Tetragonal Pt4PdAu from first principles

The starting structure is a calculated one from the Alexandria database (agm005883347).

How was it computed?
Structure relaxed by r2SCAN in the program VASP. Relaxed separately: PBEsol (VASP) and the machine-learned potential PET-MAD-S 1.6.

Computing times, on virtual CPUs of a shared Intel Xeon server
Method | k-points | One run
r2SCAN (VASP) | 14×14×3 | not given
r2SCAN (GPAW) | 14×14×3 | 2.8 min on 8 CPUs
PBEsol (VASP) | 14×14×3 | not given
PET-MAD-S 1.6 | n/a | under 1 s on 1 CPU
One run is the wall time to compute the 6-atom cell from scratch, at fixed geometry with those k-points, plus any analysis of its bands, orbitals and charges, which differs between methods.

The density of states is a broadened average over interpolated bands, and can be 20% or more from the value at the Fermi level itself.

Where are the atoms?
data_Pt4PdAu
_symmetry_space_group_name_H-M 'P4/mmm'
_symmetry_Int_Tables_number 123
_cell_length_a 2.8
_cell_length_b 2.8
_cell_length_c 11.941
_cell_angle_alpha 90
_cell_angle_beta 90
_cell_angle_gamma 90
loop_
_atom_site_label
_atom_site_fract_x
_atom_site_fract_y
_atom_site_fract_z
Pd1 0 0 0
Pt1 0 0 0.3248
Pt2 0.5 0.5 0.1613
Au1 0.5 0.5 0.5

What is known of its stability?
At 0 K, PBEsol finds no imaginary vibration at the zone centre.

What does the calculation predict?
Formation energy (eV/atom): r2SCAN gives 0.011, PBEsol gives 0.013, PET-MAD-S 1.6 gives 0.005
Volume per atom (Å³): r2SCAN gives 15.60, PBEsol gives 15.23, PET-MAD-S 1.6 gives 15.68
Bulk modulus (GPa): PBEsol gives 253, PET-MAD-S 1.6 gives 191
Density of states at E_F (states/eV per atom): r2SCAN gives 1.37, PBEsol gives 1.46
Shear modulus (GPa): PBEsol gives 61, PET-MAD-S 1.6 gives 36
Debye temperature from elasticity (K): PBEsol gives 238, PET-MAD-S 1.6 gives 185
Highest phonon at Γ (cm⁻¹): PBEsol gives 207, PET-MAD-S 1.6 gives 188

It has no band gap in r2SCAN, and the states at the Fermi level are mainly Pt d and Pd d.